Relaxed structures: Al2Cu

In Al2Cu, every Al atom was replaced by Co, Ga or In. Each began in the structure of Al2Cu, and the atoms and the lattice relaxed within its symmetry.

Al2Cu (P-3m1), relaxed in PBE (VASP):
{"group": "P-3m1", "cell": {"a": 2.874, "c": 6.2}, "sites": [["Al", "2d", "1/3", "2/3", 0.3179], ["Cu", "1a", 0, 0, 0]]}

Co2Cu (P-3m1), spin-polarized, relaxed in PBE (VASP):
{"group": "P-3m1", "cell": {"a": 2.505, "c": 6.214}, "sites": [["Co", "2d", "1/3", "2/3", 0.3438], ["Cu", "1a", 0, 0, 0]]}

Ga2Cu (P-3m1), relaxed in PBE (VASP):
{"group": "P-3m1", "cell": {"a": 2.99, "c": 6.071}, "sites": [["Cu", "1a", 0, 0, 0], ["Ga", "2d", "1/3", "2/3", 0.3164]]}

In2Cu (P-3m1), unstable to distortion according to a learned potential, relaxed in PBE (VASP):
{"group": "P-3m1", "cell": {"a": 3.381, "c": 6.482}, "sites": [["Cu", "1a", 0, 0, 0], ["In", "2d", "1/3", "2/3", 0.2989]]}

Ga2Cu (P-3m1), held on the lattice of Al2Cu, relaxed in PBE (VASP):
{"group": "P-3m1", "cell": {"a": 2.874, "c": 6.2}, "sites": [["Cu", "1a", 0, 0, 0], ["Ga", "2d", "1/3", "2/3", 0.3176]]}
